Tetragonal CrFe2Ru from first principles

This crystal was built from CrFe2Rh (I4/mmm) by replacing Rh by Ru, then relaxing it anew from a structure of space group P4mm.

Our DFT code relaxed the cell in PBEsol, with our DFT code's soft PAW datasets, plane waves to 420 eV, Gaussian smearing of 0.1 eV. That geometry also served for r2SCAN (GPAW). A copy was also relaxed with the machine-learned potential PET-OMat-S.

Computing times, on virtual CPUs of a shared Intel Xeon server
Method | k-points | One run
PBEsol (our DFT code) | 13×13×6 | 94 s on 1 CPU
r2SCAN (GPAW) | 13×13×6 | not given
RPA@PBEsol (VASP) | n/a | not given
PET-OMat-S | n/a | under 1 s on 1 CPU
PBEsol+DMFT (w2dynamics) | 22×22×12 | not given
One run is the wall time to compute the 4-atom cell from scratch, at fixed geometry with those k-points, plus any analysis of its bands, orbitals and charges, which differs between methods. The RPA's time for a cell covers about twenty starts of its program, on the primitive cell and several k-meshes, which count as one run. DMFT's k-points and times are for primitive cells, which can have fewer atoms, and one run covers its bands and all the iterations of its loop.

Bulk CrFe2Ru (P4mm) was computed with parallel spins. At its relaxed geometry under PBEsol, the lower of two antiparallel starts ends about 15 meV per magnetic atom lower, so the moment, gap and stability given are not the ground state's.

data_CrFe2Ru
_symmetry_space_group_name_H-M 'P4mm'
_symmetry_Int_Tables_number 99
_cell_length_a 2.857
_cell_length_b 2.857
_cell_length_c 5.739
_cell_angle_alpha 90
_cell_angle_beta 90
_cell_angle_gamma 90
loop_
_atom_site_label
_atom_site_fract_x
_atom_site_fract_y
_atom_site_fract_z
Cr1 0 0 0.993
Fe1 0 0 0.456
Fe2 0.5 0.5 0.2292
Ru1 0.5 0.5 0.7348

Property | PBEsol | PET-OMat-S | r2SCAN
Formation energy (eV/atom) | 0.109 | 0.086 | n/a
Spin moment per atom (μB) | 1.18 | n/a | 1.44
Volume per atom (Å³) | 11.71 | 12.23 | n/a
Bulk modulus (GPa) | n/a | 170 | n/a

It has no band gap in PBEsol, and the states at the Fermi level are mainly Cr d and Fe d. The hybrid HSE06 in our DFT code has no result, as its electronic state failed the program's own checks. The hybrid HSE03 in our DFT code has no result, as its electronic state failed the program's own checks. Dynamical mean-field theory (PBEsol+DMFT in w2dynamics; U = 4.5 eV and J = 0.7 eV on Cr d; U = 6.6 eV and J = 0.82 eV on Fe d; U = 4.7 eV and J = 0.62 eV on Ru d) describes the paramagnet at 600 K. Such results depend on U and J. The paramagnet is a bad metal, in which d electrons of Fe scatter too strongly to form quasiparticles, so it has no mass enhancement. It has unscreened d moments of up to 2.0 μB.

At 0 K, PET-OMat-S finds no imaginary vibration in a supercell of 16 atoms. In PBEsol another structure, of space group I4/mmm, lies 43 meV/atom lower. The RPA's numerical error is about 5 meV per atom in a crystal with a clear gap and 15 in one without (40 in a magnetic metal), or at times three times that, so it doesn't resolve smaller differences. Its formation energies count from magnetic elements whose own energies can be 0.1 to 0.2 eV per atom off. In RPA@PBEsol (VASP), at the PBEsol geometry and so with some strain energy, this crystal's formation energy from the elements is 0.095 eV/atom, and another structure, of space group I-4m2, lies 32 meV/atom higher.